NiAgPt2 (R-3m)

This crystal was modelled from NiAgCu2 (R-3m; itself made from Cu by substitution) by replacing Cu by Pt.

The geometry is from PBEsol (VASP, 500 eV cutoff) under symmetry constraints. Values from the machine-learned potential MACE-MPA-0 follow a separate relaxation.

Computing times, on virtual CPUs of a shared server
Method | k-points | One run
PBEsol (VASP) | 14×14×14 | 3.8 min on 2 CPUs
MACE-MPA-0 | n/a | under 1 s on 1 CPU
One run is the wall time to compute the 4-atom cell from scratch, at fixed geometry with those k-points, plus any analysis of its bands, orbitals and charges, which differs between methods.

The density of states is a broadened average over interpolated bands, and can be 20% or more from the value at the Fermi level itself. In a related crystal, the density of states at E_F still moved on a denser k-mesh. The Fermi velocity is from interpolated bands, which at times puts it 10 to 20% too low. Bulk NiAgPt2 was computed with parallel spins. At its relaxed geometry under PBEsol, one antiparallel start ends about 55 meV per magnetic atom higher, and no other order was tried.

data_NiAgPt2
_symmetry_space_group_name_H-M 'R-3m'
_symmetry_Int_Tables_number 166
_cell_length_a 2.731
_cell_length_b 2.731
_cell_length_c 26.613
_cell_angle_alpha 90
_cell_angle_beta 90
_cell_angle_gamma 120
loop_
_atom_site_label
_atom_site_fract_x
_atom_site_fract_y
_atom_site_fract_z
Ni1 0 0 0.5
Pt1 0 0 0.2434
Ag1 0 0 0

Property | PBEsol | MACE-MPA-0
Formation energy (eV/atom) | −0.030 | −0.033
Spin moment per atom (μB) | 0.26 | n/a
Volume per atom (Å³) | 14.32 | 15.00
Bulk modulus (GPa) | n/a | 187
Density of states at E_F (states/eV per atom) | 1.15 | n/a
Mean Fermi velocity (10⁵ m/s) | 3.3 | n/a

It has no band gap in PBEsol, and the states at the Fermi level are mainly Ni d and Pt d.

At 0 K, MACE-MPA-0 finds no imaginary vibration in a supercell of 64 atoms.